Crystal record: Ta2NiIrPt2Zn2 (C222)

Ta2NiIrPt2Zn2 was modelled from TaRhPtZn (I-4m2) by replacing Rh by Ir, then replacing 50% of the Ir by Ni in an ordered pattern.

How was it computed?
We optimised the atoms and lattice with plane-wave r2SCAN in our DFT code, keeping the symmetry. For comparison we relaxed it with the hybrid HSE06 (our DFT code) and PBEsol (our DFT code).

Computing times, on virtual CPUs of a shared AMD EPYC server
Method | k-points | One run
r2SCAN (our DFT code) | 12×12×10 | 2.5 min on 2 CPUs
PBEsol (our DFT code) | 12×12×10 | 1.7 min on 2 CPUs
r2SCAN-L (VASP) | 12×12×10 | not given
r2SCAN+rVV10 (our DFT code) | 12×12×10 | 1.8 min on 2 CPUs
HSEsol (our DFT code) | 10×10×8 | 75 s on 16 CPUs
HSE06 (our DFT code) | 10×10×8 | 69 s on 16 CPUs
One run is the wall time to compute the 8-atom cell from scratch, at fixed geometry with those k-points, plus any analysis of its bands, orbitals and charges, which differs between methods.

The properties listed below are for a state with no moment on Ni. HSE06 tends to make a metal's bands too wide and its moments too large, so a GGA is often nearer to measurement. The density of states is a broadened average over interpolated bands, and can be 20% or more from the value at the Fermi level itself. The k-mesh alone changes the proportions of a cell here by 4.4%, so axial ratios and single lattice constants are uncertain by about that much.

Where are the atoms?
The crystal is orthorhombic (C222). Its primitive cell in extended XYZ format, in Å:
8
Lattice="1.9886 1.9886 -3.6941 1.9886 1.9886 3.6941 3.9813 -3.9813 0" pbc="T T T"
Zn 2.026 1.951 0
Zn 1.953 -1.953 0
Ni 1.99 -0.001 1.847
Ir 3.98 -1.992 -1.847
Ta 3.973 -3.973 0
Ta 3.988 -0.01 0
Pt 3.98 -1.992 1.847
Pt 1.99 -0.001 -1.847

What does the calculation predict?
Formation energy (eV/atom): r2SCAN gives −0.526, HSE06 gives −0.587, PBEsol gives −0.487
Volume per atom (Å³): r2SCAN gives 14.62, HSE06 gives 14.64, PBEsol gives 14.42
Bulk modulus (GPa): HSE06 gives 235
Density of states within 0.4 eV of E_F (states/eV per atom): r2SCAN gives 0.49, HSE06 gives 0.39, PBEsol gives 0.53

It has no band gap in r2SCAN. It has none in HSEsol or HSE06 either.

What is known of its stability?
At 0 K, r2SCAN finds no imaginary vibration at the zone centre. Its r2SCAN energy of mixing from TaIrPtZn and TaNiPtZn in the I-4m2 structure is +5 meV/atom.